Relaxed structures: Mg2Ge3O8

Films of Mg2Ge3O8 with (100) faces were cut to different thicknesses. Each has the bulk's composition, and bare surfaces. Indices refer to the conventional cell of the ordered crystal (C2/m). The in-plane lattice was held at the bulk's, and all atoms relaxed.

The (100) surface of Mg2Ge3O8 (C2/m), 4.9 Å film, relaxed in r2SCAN (VASP):
13
Lattice="4.8918 0 0 0 5.6958 0 0 0 17.1387" pbc="T T F"
Mg 3.612 0 6.964
O 0.545 0 7.466
O 2.724 1.536 7.552
O 0.317 2.848 7.572
O 2.724 4.16 7.552
Ge 1.159 1.408 8.569
Ge 3.605 2.848 8.569
Ge 1.159 4.288 8.569
O 4.485 1.536 9.587
O 2 2.848 9.567
O 4.485 4.16 9.587
O 1.773 0 9.672
Mg 3.597 0 10.175

The (100) surface of Mg2Ge3O8 (C2/m), 4.9 Å film, relaxed in PBEsol (Quantum ESPRESSO):
13
Lattice="4.8961 0 0 0 5.7135 0 0 0 17.1387" pbc="T T F"
Mg 3.616 0 6.972
O 0.556 0 7.455
O 2.724 1.546 7.543
O 2.724 4.168 7.543
O 0.316 2.857 7.562
Ge 1.16 1.414 8.569
Ge 3.608 2.857 8.569
Ge 1.16 4.3 8.569
O 4.492 1.546 9.595
O 2.004 2.857 9.577
O 4.492 4.168 9.595
O 1.763 0 9.684
Mg 3.6 0 10.167

The (100) surface of Mg2Ge3O8 (C2/m), 9.7 Å film, relaxed in r2SCAN (VASP):
26
Lattice="4.8918 0 0 0 5.6958 0 0 0 21.9906" pbc="T T F"
Mg 3.555 0 7.051
O 0.494 0 7.481
O 2.68 1.564 7.538
O 2.68 4.132 7.538
O 0.275 2.848 7.602
Ge 3.558 2.848 8.548
Ge 1.134 1.387 8.576
Ge 1.134 4.309 8.576
O 1.834 0 9.597
O 1.944 2.848 9.574
O 4.454 1.541 9.659
O 4.454 4.155 9.659
Mg 3.509 0 10.683
Mg 4.859 2.848 11.307
O 3.915 1.307 12.332
O 3.915 4.389 12.332
O 1.532 0 12.416
O 1.643 2.848 12.394
Ge 4.811 0 13.442
Ge 2.343 1.461 13.415
Ge 2.343 4.234 13.415
O 3.202 0 14.389
O 0.796 1.284 14.452
O 2.983 2.848 14.51
O 0.796 4.412 14.452
Mg 4.813 2.848 14.94

The (100) surface of Mg2Ge3O8 (C2/m), 9.7 Å film, relaxed in PBEsol (Quantum ESPRESSO):
26
Lattice="4.8961 0 0 0 5.7135 0 0 0 21.9906" pbc="T T F"
Mg 3.557 0 7.072
O 0.506 0 7.46
O 2.678 1.578 7.522
O 2.678 4.135 7.522
O 0.273 2.857 7.585
Ge 3.561 2.857 8.542
Ge 1.135 1.393 8.567
Ge 1.135 4.321 8.567
O 1.832 0 9.593
O 1.944 2.857 9.581
O 4.455 1.543 9.656
O 4.455 4.17 9.656
Mg 3.506 0 10.687
Mg 4.869 2.857 11.304
O 3.921 1.313 12.335
O 3.921 4.4 12.335
O 1.535 0 12.41
O 1.647 2.857 12.398
Ge 4.815 0 13.449
Ge 2.345 1.464 13.423
Ge 2.345 4.249 13.423
O 3.207 0 14.405
O 0.802 1.279 14.469
O 2.973 2.857 14.53
O 0.802 4.435 14.469
Mg 4.819 2.857 14.919

The (100) surface of Mg2Ge3O8 (C2/m), 14.6 Å film, relaxed in r2SCAN (VASP):
39
Lattice="4.8918 0 0 0 5.6958 0 0 0 26.8426" pbc="T T F"
Mg 3.615 0 7.053
O 0.55 0 7.498
O 2.738 1.561 7.545
O 2.738 4.135 7.545
O 0.336 2.848 7.61
Ge 1.193 1.389 8.592
Ge 3.618 2.848 8.55
Ge 1.193 4.307 8.592
O 1.886 0 9.614
O 2.013 2.848 9.58
O 4.511 1.544 9.669
O 4.511 4.151 9.669
Mg 3.569 0 10.663
Mg 4.809 2.848 11.346
O 3.878 1.29 12.319
O 3.878 4.406 12.319
O 1.592 2.848 12.403
O 1.481 0 12.454
Ge 4.764 0 13.421
Ge 2.318 1.486 13.421
Ge 2.318 4.21 13.421
O 3.154 0 14.389
O 3.044 2.848 14.439
O 0.757 1.29 14.524
O 0.757 4.406 14.524
Mg 4.718 2.848 15.497
Mg 1.066 0 16.179
O 2.75 0 17.229
O 0.125 1.544 17.174
O 0.125 4.151 17.174
O 2.622 2.848 17.262
Ge 3.443 1.389 18.251
Ge 1.018 2.848 18.292
Ge 3.443 4.307 18.251
O 4.3 2.848 19.232
O 4.085 0 19.344
O 1.898 1.561 19.297
O 1.898 4.135 19.297
Mg 1.02 0 19.79

The (100) surface of Mg2Ge3O8 (C2/m), 14.6 Å film, relaxed in PBEsol (Quantum ESPRESSO):
39
Lattice="4.8961 0 0 0 5.7135 0 0 0 26.8426" pbc="T T F"
Mg 3.576 0 7.061
O 0.522 0 7.464
O 2.694 1.575 7.517
O 2.694 4.138 7.517
O 0.292 2.857 7.582
Ge 3.578 2.857 8.533
Ge 1.152 1.394 8.569
Ge 1.152 4.319 8.569
O 1.843 0 9.598
O 1.969 2.857 9.575
O 4.471 1.547 9.653
O 4.471 4.167 9.653
Mg 3.529 0 10.66
Mg 4.816 2.857 11.33
O 3.882 1.294 12.315
O 3.882 4.42 12.315
O 1.485 0 12.441
O 1.6 2.857 12.394
Ge 4.768 0 13.421
Ge 2.32 1.491 13.421
Ge 2.32 4.223 13.421
O 3.154 0 14.402
O 3.039 2.857 14.449
O 0.757 1.294 14.527
O 0.757 4.42 14.527
Mg 4.72 2.857 15.512
Mg 1.111 0 16.182
O 2.796 0 17.244
O 0.168 1.547 17.19
O 0.168 4.167 17.19
O 2.671 2.857 17.268
Ge 3.488 1.394 18.273
Ge 1.062 2.857 18.31
Ge 3.488 4.319 18.273
O 1.946 1.575 19.325
O 4.348 2.857 19.261
O 1.946 4.138 19.325
O 4.117 0 19.379
Mg 1.064 0 19.782
